Relaxed structures: CrSn2

In CrSn2, every Cr atom was replaced by Mo or W. Each began in the structure of CrSn2, and the atoms and the lattice relaxed within its symmetry.

WSn2 (P6422), held on the lattice of CrSn2, relaxed in PBE:
{"group": "P6_422", "cell": {"a": 5.373, "c": 7.808}, "sites": [["Sn", "6i", 0.1695, 0.339, 0], ["W", "3c", 0, 0.5, "1/3"]]}
